Relaxed structures: Ru5Rh

Films of Ru5Rh with (100) faces were cut to different thicknesses. Each has the bulk's composition, and bare surfaces. Indices refer to the conventional cell of the ordered crystal (C2/m). On the hexagonal axes of the simpler crystal in which Ru and Rh aren't told apart, (100) is of the type {10-12}. The in-plane lattice was held at the bulk's, and all atoms relaxed.

Ru5Rh (C2/m), relaxed in r2SCAN:
{"group": "C2/m", "cell": {"a": 9.74, "b": 2.702, "c": 12.686, "beta": 103.56}, "sites": [["Rh", "4i", 0.0273, 0, 0.9017], ["Ru", "4i", 0.0277, 0, 0.4031], ["Ru", "4i", 0.1393, 0.5, 0.2656], ["Ru", "4i", 0.1413, 0.5, 0.7633], ["Ru", "4i", 0.1946, 0.5, 0.5698], ["Ru", "4i", 0.197, 0.5, 0.0703]]}

Ru5Rh (C2/m), relaxed in PBEsol:
{"group": "C2/m", "cell": {"a": 9.702, "b": 2.689, "c": 12.631, "beta": 103.63}, "sites": [["Rh", "4i", 0.0275, 0, 0.9018], ["Ru", "4i", 0.0277, 0, 0.4031], ["Ru", "4i", 0.1392, 0.5, 0.2654], ["Ru", "4i", 0.1411, 0.5, 0.7633], ["Ru", "4i", 0.1946, 0.5, 0.5697], ["Ru", "4i", 0.1966, 0.5, 0.0702]]}

The (100) surface of Ru5Rh (C2/m), 4.7 Å film, relaxed in r2SCAN:
12
Lattice="12.6857 0 0 0 2.7021 0 0 0 17.1956" pbc="T T F"
Rh 1.285 0 6.607
Ru 7.657 0 6.656
Ru 3.254 1.351 7.616
Ru 9.605 1.351 7.575
Ru 5.882 1.351 8.097
Ru 12.229 1.351 8.112
Ru 1.604 0 9.083
Ru 7.952 0 9.099
Ru 4.229 0 9.621
Ru 10.579 0 9.58
Ru 6.177 1.351 10.539
Rh 12.549 1.351 10.589

The (100) surface of Ru5Rh (C2/m), 4.7 Å film, relaxed in PBEsol:
12
Lattice="12.6314 0 0 0 2.6893 0 0 0 17.1956" pbc="T T F"
Rh 1.274 0 6.618
Ru 7.62 0 6.664
Ru 3.24 1.345 7.621
Ru 9.567 1.345 7.581
Ru 5.857 1.345 8.094
Ru 12.178 1.345 8.103
Ru 1.596 0 9.092
Ru 7.918 0 9.102
Ru 4.207 0 9.614
Ru 10.534 0 9.574
Ru 6.154 1.345 10.531
Rh 12.5 1.345 10.578

The (100) surface of Ru5Rh (C2/m), 9.4 Å film, relaxed in r2SCAN:
24
Lattice="12.6857 0 0 0 2.7021 0 0 0 21.9099" pbc="T T F"
Rh 1.27 0 6.591
Ru 7.647 0 6.643
Ru 3.302 1.351 7.604
Ru 9.629 1.351 7.572
Ru 5.921 1.351 8.071
Ru 12.251 1.351 8.075
Ru 1.611 0 9.065
Ru 7.929 0 9.112
Ru 4.201 0 9.63
Ru 10.52 0 9.609
Ru 6.19 1.351 10.668
Rh 12.53 1.351 10.693
Rh 2.451 1.351 11.217
Ru 8.791 1.351 11.242
Ru 4.461 0 12.3
Ru 10.781 0 12.28
Ru 0.685 0 12.844
Ru 7.053 0 12.798
Ru 2.73 1.351 13.834
Ru 9.06 1.351 13.839
Ru 5.352 1.351 14.338
Ru 11.679 1.351 14.306
Rh 1.026 0 15.319
Ru 7.334 0 15.267

The (100) surface of Ru5Rh (C2/m), 9.4 Å film, relaxed in PBEsol:
24
Lattice="12.6314 0 0 0 2.6893 0 0 0 21.9099" pbc="T T F"
Rh 1.262 0 6.615
Ru 7.608 0 6.659
Ru 3.286 1.345 7.617
Ru 9.586 1.345 7.588
Ru 5.891 1.345 8.079
Ru 12.194 1.345 8.082
Ru 1.598 0 9.081
Ru 7.892 0 9.119
Ru 4.18 0 9.637
Ru 10.474 0 9.62
Ru 6.164 1.345 10.675
Rh 12.477 1.345 10.695
Rh 2.44 1.345 11.215
Ru 8.753 1.345 11.235
Ru 4.443 0 12.289
Ru 10.737 0 12.273
Ru 0.688 0 12.829
Ru 7.025 0 12.791
Ru 2.724 1.345 13.828
Ru 9.026 1.345 13.831
Ru 5.331 1.345 14.322
Ru 11.631 1.345 14.293
Rh 1.024 0 15.295
Ru 7.309 0 15.251

The (100) surface of Ru5Rh (C2/m), 14.1 Å film, relaxed in r2SCAN:
36
Lattice="12.6857 0 0 0 2.7021 0 0 0 26.6241" pbc="T T F"
Rh 1.27 0 6.577
Ru 7.647 0 6.631
Ru 3.31 1.351 7.599
Ru 9.63 1.351 7.571
Ru 5.926 1.351 8.063
Ru 12.244 1.351 8.062
Ru 1.611 0 9.046
Ru 7.929 0 9.093
Ru 4.205 0 9.633
Ru 10.521 0 9.618
Ru 6.194 1.351 10.677
Rh 12.527 1.351 10.678
Rh 2.451 1.351 11.207
Ru 8.786 1.351 11.227
Ru 4.469 0 12.283
Ru 10.793 0 12.268
Ru 0.709 0 12.798
Ru 7.038 0 12.776
Ru 2.734 1.351 13.826
Ru 9.091 1.351 13.848
Ru 11.661 1.351 14.341
Ru 5.336 1.351 14.356
Rh 0.992 0 15.417
Ru 7.343 0 15.397
Rh 3.602 0 15.946
Ru 9.935 0 15.947
Ru 5.608 1.351 17.006
Ru 11.925 1.351 16.991
Ru 8.2 1.351 17.531
Ru 1.832 1.351 17.578
Ru 3.885 0 18.562
Ru 10.204 0 18.561
Ru 0.133 0 19.025
Ru 6.499 0 19.053
Rh 2.173 1.351 20.047
Ru 8.483 1.351 19.993

The (100) surface of Ru5Rh (C2/m), 14.1 Å film, relaxed in PBEsol:
36
Lattice="12.6314 0 0 0 2.6893 0 0 0 26.6241" pbc="T T F"
Rh 1.258 0 6.611
Ru 7.603 0 6.655
Ru 3.289 1.345 7.621
Ru 9.583 1.345 7.595
Ru 5.89 1.345 8.081
Ru 12.183 1.345 8.08
Ru 1.596 0 9.072
Ru 7.889 0 9.111
Ru 4.181 0 9.648
Ru 10.47 0 9.635
Ru 6.164 1.345 10.691
Rh 12.47 1.345 10.689
Rh 2.437 1.345 11.216
Ru 8.745 1.345 11.233
Ru 4.448 0 12.285
Ru 10.746 0 12.271
Ru 0.705 0 12.797
Ru 7.009 0 12.781
Ru 2.723 1.345 13.827
Ru 9.051 1.345 13.843
Ru 11.612 1.345 14.339
Ru 5.314 1.345 14.353
Rh 0.991 0 15.408
Ru 7.315 0 15.391
Rh 3.59 0 15.935
Ru 9.896 0 15.934
Ru 5.59 1.345 16.989
Ru 11.879 1.345 16.976
Ru 8.171 1.345 17.513
Ru 1.832 1.345 17.552
Ru 3.877 0 18.544
Ru 10.17 0 18.543
Ru 0.14 0 19.003
Ru 6.477 0 19.029
Rh 2.171 1.345 20.013
Ru 8.457 1.345 19.969
